CdCu3S2Se2 (P3m1)

CdCu3S2Se2 was built from CdZn3S2Se2 (P3m1; itself made from ZnS by substitution) by replacing Zn by Cu.

We optimised the atoms and lattice with plane-wave PBEsol in VASP, keeping the symmetry. For comparison we relaxed it with the machine-learned potential PET-OMAD-S.

Computing times, on virtual CPUs of a shared server
Method | k-points | One run
PBEsol (VASP) | 10×10×3 | 4.1 min on 1 CPU
PET-OMAD-S | n/a | 1.2 s on 1 CPU
One run is the wall time to compute the 8-atom cell from scratch, at fixed geometry with those k-points, plus any analysis of its bands, orbitals and charges, which differs between methods.

The density of states is a broadened average over interpolated bands, and can be 20% or more from the value at the Fermi level itself. The formation energy's elemental references include the S8 molecule.

The crystal is trigonal (P3m1). Its primitive cell in extended XYZ format, in Å:
8
Lattice="1.8681 -3.2356 0 -3.7362 0 0 0 0 -13.1307" pbc="T T T"
S -1.868 -1.079 -10.807
S -1.868 -1.079 -3.819
Cu -1.868 -1.079 -13.006
Cu 0 -2.157 -10.116
Cu 0 -2.157 -3.213
Se 0 -2.157 -7.741
Se 0 -2.157 -0.828
Cd -1.868 -1.079 -6.275

At 0 K, PET-OMAD-S finds no imaginary vibration in a supercell of 32 atoms.

Method | Formation energy (eV/atom) | Volume per atom (Å³) | Bulk modulus (GPa) | Density of states at E_F (states/eV per atom)
PBEsol | −0.197 | 19.84 | n/a | 0.68
PET-OMAD-S | −0.200 | 19.82 | 73 | n/a

It has no band gap in PBEsol, and the states at the Fermi level are mainly Cu d and Se p.